Relaxed structures: KF

The outermost plane of K on both faces of a (110) film of KF was replaced by Na or Ag. The film has 12 atoms in its cell. They relaxed, at the in-plane lattice that an earlier step gave it.

A (110) film of KF, about 11 Å thick, relaxed in PBEsol (GPAW):
12
Lattice="3.7472 0 0 0 5.2994 0 0 0 22.3858" pbc="T T F"
F 1.874 0 6.627
K 1.874 2.65 6.566
F 0 2.65 8.292
K 0 0 8.351
K 1.874 2.65 10.249
F 1.874 0 10.299
K 0 0 12.136
F 0 2.65 12.087
K 1.874 2.65 14.035
F 1.874 0 14.094
K 0 0 15.819
F 0 2.65 15.759

A (110) film of KF, about 11 Å thick, with Na for the outermost K, relaxed in PBEsol (GPAW):
12
Lattice="3.7472 0 0 0 5.2994 0 0 0 22.22" pbc="T T F"
F 1.874 0 6.691
Na 1.874 2.65 6.797
F 0 2.65 8.096
K 0 0 8.281
K 1.874 2.65 10.153
F 1.874 0 10.276
F 0 2.65 11.944
K 0 0 12.067
K 1.874 2.65 13.939
F 1.874 0 14.124
Na 0 0 15.423
F 0 2.65 15.529

A (110) film of KF, about 11 Å thick, with Ag for the outermost K, relaxed in PBEsol (GPAW):
12
Lattice="3.7472 0 0 0 5.2994 0 0 0 22.22" pbc="T T F"
F 1.874 0 6.659
Ag 1.874 2.65 6.739
F 0 2.65 8.173
K 0 0 8.255
K 1.874 2.65 10.166
F 1.874 0 10.252
F 0 2.65 11.968
K 0 0 12.054
F 1.874 0 14.047
K 1.874 2.65 13.965
Ag 0 0 15.481
F 0 2.65 15.561
